PbZnS2O8 (P-3)

This crystal was modelled from BaZnS2O8 (P-3) by replacing Ba by Pb.

How was it computed?
The geometry is from PBEsol (VASP, 520 eV cutoff) under symmetry constraints. Values from the hybrid HSE06 (VASP) and the machine-learned potential MACE-MPA-0 follow a separate relaxation.

Computing times, on virtual CPUs of a shared Intel Xeon server
Method | k-points | One run
PBEsol (VASP) | 6×6×4 | 3 min on 1 CPU
r2SCAN (VASP) | 6×6×4 | 2.8 min on 4 CPUs
TASK (VASP) | 6×6×4 | 3.2 min on 2 CPUs
RS-DDH (VASP) | 3×3×2 | 1.9 min on 8 CPUs
HSE06 (VASP) | 3×3×2 | 2.4 min on 12 CPUs
MACE-MPA-0 | n/a | under 1 s on 1 CPU
One run is the wall time to compute the 12-atom cell from scratch, at fixed geometry with those k-points, plus any analysis of its bands, orbitals and charges, which differs between methods. One run of RS-DDH (VASP) leaves out the run for its permittivity. Semilocal runs correct the energies, forces and stresses of HSE06 (VASP) for a coarse k-mesh, and a single run's time leaves them out.

Spin-orbit coupling is left out of the properties listed below, though the crystal holds Pb. The formation energy's elemental references include the S8 molecule. The HSE06 k-mesh is coarse, which can put its gap about 0.05 eV off.

Where are the atoms?
data_PbZnS2O8
_symmetry_space_group_name_H-M 'P-3'
_symmetry_Int_Tables_number 147
_cell_length_a 4.894
_cell_length_b 4.894
_cell_length_c 7.236
_cell_angle_alpha 90
_cell_angle_beta 90
_cell_angle_gamma 120
loop_
_atom_site_label
_atom_site_fract_x
_atom_site_fract_y
_atom_site_fract_z
O1 0.3333 0.6667 0.0481
O2 0.0736 0.3555 0.3174
S1 0.3333 0.6667 0.2542
Zn1 0 0 0.5
Pb1 0 0 0

Zn has 6 O at 2.07 Å; S has 4 O at 1.49 Å.

What does the calculation predict?
Property | PBEsol | HSE06 | MACE-MPA-0
Band gap (eV) | 4.64 | 6.32 | n/a
Formation energy (eV/atom) | −1.527 | −1.558 | −1.582
Volume per atom (Å³) | 12.51 | 12.98 | 13.35
Bulk modulus (GPa) | 47 | n/a | 42
Harmonic-mean electron mass (m_e) | 0.786 | 0.822 | n/a
Harmonic-mean hole mass (m_e) | 2.29 | 2.09 | n/a

In PBEsol the gap is indirect; the valence edge is mainly O p; the conduction edge is mainly Pb p.

What is known of its stability?
At 0 K, PBEsol finds a vibration that is very soft or unstable, though local-orbital PBEsol in the program SIESTA finds no imaginary vibration at the zone centre.